Relaxed structures: Mn4GaAlB4

Biaxial strain was applied to Mn4GaAlB4 in the (010) plane. Positive strain is tensile. Indices refer to the conventional cell of the ordered crystal (C2/m). The atoms and the rest of the lattice relaxed, so that the only stress is the imposed one.

Mn4GaAlB4 (C2/m), spin-polarized, relaxed in PBE (GPAW):
{"group": "C2/m", "cell": {"a": 5.791, "b": 5.687, "c": 5.785, "beta": 104.49}, "sites": [["Al", "2a", 0, 0, 0], ["B", "4i", 0.1019, 0, 0.4106], ["B", "4i", 0.1049, 0.5, 0.4166], ["Ga", "2b", 0, 0.5, 0], ["Mn", "8j", 0.1766, 0.2499, 0.7064]]}

Mn4GaAlB4 (C2/m), +0.5% biaxial strain in the (010) plane, spin-polarized, relaxed in PBE (GPAW):
{"group": "C2/m", "cell": {"a": 5.821, "b": 5.67, "c": 5.813, "beta": 104.49}, "sites": [["Al", "2a", 0, 0, 0], ["B", "4i", 0.1021, 0, 0.411], ["B", "4i", 0.105, 0.5, 0.417], ["Ga", "2b", 0, 0.5, 0], ["Mn", "8j", 0.1765, 0.2499, 0.7059]]}

Mn4GaAlB4 (C2/m), +1% biaxial strain in the (010) plane, spin-polarized, relaxed in PBE (GPAW):
{"group": "C2/m", "cell": {"a": 5.85, "b": 5.655, "c": 5.842, "beta": 104.49}, "sites": [["Al", "2a", 0, 0, 0], ["B", "4i", 0.1022, 0, 0.4114], ["B", "4i", 0.105, 0.5, 0.4174], ["Ga", "2b", 0, 0.5, 0], ["Mn", "8j", 0.1763, 0.2498, 0.7052]]}

Mn4GaAlB4 (C2/m), +1.5% biaxial strain in the (010) plane, spin-polarized, relaxed in PBE (GPAW):
{"group": "C2/m", "cell": {"a": 5.879, "b": 5.64, "c": 5.871, "beta": 104.49}, "sites": [["Al", "2a", 0, 0, 0], ["B", "4i", 0.1023, 0, 0.4117], ["B", "4i", 0.1051, 0.5, 0.4178], ["Ga", "2b", 0, 0.5, 0], ["Mn", "8j", 0.1761, 0.2498, 0.7045]]}

Mn4GaAlB4 (C2/m), +1.5% biaxial strain in the (010) plane, other dimensions held, spin-polarized, relaxed in PBE (GPAW):
{"group": "C2/m", "cell": {"a": 5.879, "b": 5.687, "c": 5.871, "beta": 104.49}, "sites": [["Al", "2a", 0, 0, 0], ["B", "4i", 0.1023, 0, 0.4118], ["B", "4i", 0.1052, 0.5, 0.4179], ["Ga", "2b", 0, 0.5, 0], ["Mn", "8j", 0.1759, 0.2498, 0.7037]]}
